Relaxed structures: LiAuS2

Films of LiAuS2 were cut with (010), (100) or (110) faces. Each has the bulk's composition, and bare surfaces. Indices refer to the conventional cell of the ordered crystal (C2/m). The in-plane lattice was held at the bulk's, and all atoms relaxed.

LiAuS2 (C2/m), relaxed in BEEF-vdW (VASP):
{"group": "C2/m", "cell": {"a": 7.556, "b": 3.564, "c": 6.679, "beta": 118.72}, "sites": [["Au", "2c", 0, 0, 0.5], ["Li", "2a", 0, 0, 0], ["S", "4i", 0.1192, 0.5, 0.7735]]}

LiAuS2 (C2/m), relaxed in LDA (SIESTA):
{"group": "C2/m", "cell": {"a": 7.494, "b": 3.541, "c": 6.442, "beta": 122.29}, "sites": [["Au", "2c", 0, 0, 0.5], ["Li", "2a", 0, 0, 0], ["S", "4i", 0.1158, 0.5, 0.7889]]}

The (010) surface of LiAuS2 (C2/m), 12.4 Å film, relaxed in HSE06 (VASP) (doubtful: two programs disagree under PBEsol):
28
Lattice="7.317 -0.2103 0 -2.4759 6.1185 0 0 0 23.671" pbc="T T F"
S -0.448 2.406 6.259
S 5.289 3.502 6.259
Au 3.659 -0.105 6.873
Li 2.421 2.954 7.021
S 2.204 0.959 8.348
S 2.637 4.949 8.348
Au -1.238 3.059 8.37
Li 0 0 8.742
Au 3.659 -0.105 10.002
S 0.033 2.127 10.11
Li 2.421 2.954 10.073
S 4.808 3.781 10.11
Li 0 0 11.835
S 2.438 0.777 11.835
Au -1.238 3.059 11.835
S 2.404 5.131 11.835
S 0.033 2.127 13.561
Li 2.421 2.954 13.598
S 4.808 3.781 13.561
Au 3.659 -0.105 13.669
Li 0 0 14.929
S 2.204 0.959 15.323
Au -1.238 3.059 15.301
S 2.637 4.949 15.323
Li 2.421 2.954 16.65
Au 3.659 -0.105 16.798
S -0.448 2.406 17.412
S 5.289 3.502 17.412

The (010) surface of LiAuS2 (C2/m), 12.4 Å film, relaxed in PBEsol (GPAW) (doubtful: two programs disagree under PBEsol):
28
Lattice="7.1766 0.0011 0 -2.2583 5.9461 0 0 0 23.671" pbc="T T F"
S -0.312 2.315 6.216
S 5.23 3.633 6.216
Au 3.588 0.001 6.797
Li 2.459 2.974 6.816
S 2.153 1.06 8.288
Au -1.129 2.973 8.343
S 2.766 4.887 8.288
Li 0 0 8.577
Au 3.588 0.001 9.958
S 0.149 2.037 10.088
Li 2.459 2.974 10.084
S 4.769 3.91 10.088
Li 0 0 11.835
S 2.365 0.881 11.835
Au -1.129 2.973 11.835
S 2.554 5.067 11.835
S 0.149 2.037 13.583
Li 2.459 2.974 13.587
S 4.769 3.91 13.583
Au 3.588 0.001 13.713
Li 0 0 15.094
Au -1.129 2.973 15.328
S 2.153 1.06 15.383
S 2.766 4.887 15.383
Au 3.588 0.001 16.874
Li 2.459 2.974 16.855
S -0.312 2.315 17.454
S 5.23 3.633 17.454

The (010) surface of LiAuS2 (C2/m), 12.4 Å film, relaxed in r2SCAN (VASP) (doubtful: two programs disagree under PBEsol):
28
Lattice="7.3167 -0.2594 0 -2.5183 6.0703 0 0 0 23.671" pbc="T T F"
S -0.466 2.368 6.234
S 5.264 3.443 6.234
Au 3.658 -0.13 6.916
Li 2.399 2.905 6.907
S 2.189 0.956 8.323
S 2.609 4.855 8.323
Au -1.259 3.035 8.354
Li 0 0 8.728
Au 3.658 -0.13 9.994
S 0.016 2.099 10.098
Li 2.399 2.905 10.089
S 4.782 3.712 10.098
Li 0 0 11.835
S 2.422 0.772 11.835
Au -1.259 3.035 11.835
S 2.376 5.039 11.835
S 0.016 2.099 13.573
Li 2.399 2.905 13.582
S 4.782 3.712 13.573
Au 3.658 -0.13 13.677
Li 0 0 14.943
S 2.189 0.956 15.348
Au -1.259 3.035 15.317
S 2.609 4.855 15.348
Au 3.658 -0.13 16.755
Li 2.399 2.905 16.764
S -0.466 2.368 17.437
S 5.264 3.443 17.437

The (010) surface of LiAuS2 (C2/m), 12.4 Å film, relaxed in BEEF-vdW (VASP):
28
Lattice="7.2877 -0.2995 0 -2.5389 6.1766 0 0 0 23.671" pbc="T T F"
S -0.487 2.404 6.147
S 5.235 3.473 6.147
Au 3.644 -0.15 6.77
Li 2.374 2.939 6.933
S 2.182 0.946 8.27
Au -1.269 3.088 8.303
S 2.567 4.931 8.27
Li 0 0 8.75
Au 3.644 -0.15 9.957
S 0.01 2.119 10.072
Li 2.374 2.939 10.083
S 4.739 3.758 10.072
Li 0 0 11.835
S 2.413 0.78 11.835
Au -1.269 3.088 11.835
S 2.336 5.097 11.835
S 0.01 2.119 13.599
Li 2.374 2.939 13.588
S 4.739 3.758 13.599
Au 3.644 -0.15 13.714
Li 0 0 14.921
S 2.182 0.946 15.401
Au -1.269 3.088 15.368
S 2.567 4.931 15.401
Li 2.374 2.939 16.738
Au 3.644 -0.15 16.901
S -0.487 2.404 17.524
S 5.235 3.473 17.524

The (010) surface of LiAuS2 (C2/m), 12.4 Å film, relaxed in LDA (SIESTA):
28
Lattice="6.7797 -0.108 0 -2.2105 6.0496 0 0 0 23.671" pbc="T T F"
S -0.353 2.269 6.248
S 4.922 3.672 6.248
Li 2.285 2.971 6.73
Au 3.39 -0.054 6.788
S 2.057 1.12 8.273
S 2.512 4.822 8.273
Au -1.105 3.025 8.38
Li 0 0 8.567
Au 3.39 -0.054 9.957
S 0.085 1.971 10.106
Li 2.285 2.971 10.053
S 4.484 3.97 10.106
Li 0 0 11.835
S 2.25 0.942 11.835
Au -1.105 3.025 11.835
S 2.319 5 11.835
S 0.085 1.971 13.565
Li 2.285 2.971 13.618
S 4.484 3.97 13.565
Au 3.39 -0.054 13.714
Li 0 0 15.104
Au -1.105 3.025 15.291
S 2.057 1.12 15.398
S 2.512 4.822 15.398
Au 3.39 -0.054 16.883
Li 2.285 2.971 16.941
S -0.353 2.269 17.423
S 4.922 3.672 17.423

The (100) surface of LiAuS2 (C2/m), 13.4 Å film, relaxed in BEEF-vdW (VASP):
16
Lattice="6.6765 0 0 0 3.5639 0 0 0 24.7527" pbc="T T F"
S 0.317 0 6.501
Au 5.598 1.782 7.327
Li 1.875 1.782 7.598
S 4.188 0 8.083
S 2.149 1.782 10.004
Li 4.131 0 10.637
Au 0.742 0 10.776
S 6.012 1.782 11.534
S 3.994 0 13.219
Au 2.587 1.782 13.977
Li 5.875 1.782 14.116
S 1.181 0 14.748
S 5.818 1.782 16.669
Li 1.454 0 17.155
Au 4.408 0 17.425
S 3.013 1.782 18.252

The (100) surface of LiAuS2 (C2/m), 13.4 Å film, relaxed in LDA (SIESTA):
16
Lattice="6.4466 0 0 0 3.5432 0 0 0 24.7527" pbc="T T F"
S 6.362 0 6.728
Au 5.019 1.772 7.595
Li 1.497 1.772 7.765
S 3.619 0 8.312
S 2.058 1.772 10.115
Li 3.928 0 10.737
Au 0.656 0 10.845
S 5.691 1.772 11.553
S 3.97 0 13.2
Au 2.559 1.772 13.908
Li 5.733 1.772 14.016
S 1.157 0 14.637
S 6.043 1.772 16.441
Li 1.718 0 16.987
Au 4.642 0 17.158
S 3.3 1.772 18.025

The (110) surface of LiAuS2 (C2/m), 12.6 Å film, relaxed in HSE06 (VASP):
16
Lattice="4.2023 0.0179 0 -1.352 5.9355 0 0 0 24.7786" pbc="T T F"
S 1.344 1.593 6.376
Au 0.693 3.743 7.165
Li 3.407 1.268 7.589
S -0.018 5.93 7.826
S 3.654 2.253 9.898
Li 1.579 0.993 10.128
Au 2.948 4.434 10.603
S 3.645 0.664 11.36
S 1.615 3.266 13.419
Au 0.96 5.432 14.176
Li -0.522 2.919 14.651
S 1.606 1.677 14.881
S -0.276 3.918 16.953
Li 1.853 2.662 17.189
Au 0.365 0.17 17.613
S -0.286 2.319 18.402

The (110) surface of LiAuS2 (C2/m), 12.6 Å film, relaxed in PBEsol (GPAW):
16
Lattice="4.2489 -0.0005 0 -1.3939 5.6843 0 0 0 24.7786" pbc="T T F"
S 1.026 1.401 6.735
Au 0.371 3.475 7.639
Li 3.115 1.058 7.862
S -0.389 5.588 8.347
S 3.643 2.229 10.021
Li 1.488 1.141 10.556
Au 2.854 4.3 10.848
S 3.552 0.711 11.684
S 1.749 3.027 13.095
Au 1.053 5.123 13.93
Li -0.436 2.598 14.222
S 1.658 1.509 14.758
S 0.047 3.835 16.432
Li 2.186 2.68 16.917
Au 0.68 0.263 17.14
S 0.026 2.337 18.044

The (110) surface of LiAuS2 (C2/m), 12.6 Å film, relaxed in r2SCAN (VASP):
16
Lattice="4.1582 -0.0025 0 -1.3667 5.9513 0 0 0 24.7786" pbc="T T F"
S 1.198 1.649 6.587
Au 0.562 3.787 7.423
Li 3.244 1.305 7.779
S 1.186 0.016 8.06
S 3.585 2.342 10.028
Li 1.508 1.078 10.319
Au 2.845 4.505 10.757
S 3.545 0.711 11.529
S 1.641 3.199 13.249
Au 0.974 5.357 14.021
Li -0.48 2.835 14.459
S 1.601 1.569 14.751
S -0.158 3.897 16.719
Li 1.942 2.606 17
Au 0.466 0.127 17.356
S -0.171 2.264 18.191

The (110) surface of LiAuS2 (C2/m), 12.6 Å film, relaxed in BEEF-vdW (VASP):
16
Lattice="4.1768 0.0328 0 -1.3231 6.0045 0 0 0 24.7786" pbc="T T F"
S 1.38 1.553 6.268
Au 0.751 3.74 7.079
Li 3.432 1.258 7.518
S 0.053 5.962 7.779
S 3.644 2.282 9.838
Li 1.585 0.986 10.093
Au 2.943 4.497 10.569
S 3.637 0.689 11.358
S 1.605 3.309 13.42
Au 0.975 5.505 14.209
Li -0.521 2.979 14.686
S 1.598 1.715 14.941
S -0.311 4.007 17
Li 1.81 2.739 17.26
Au 0.314 0.225 17.7
S -0.316 2.411 18.511
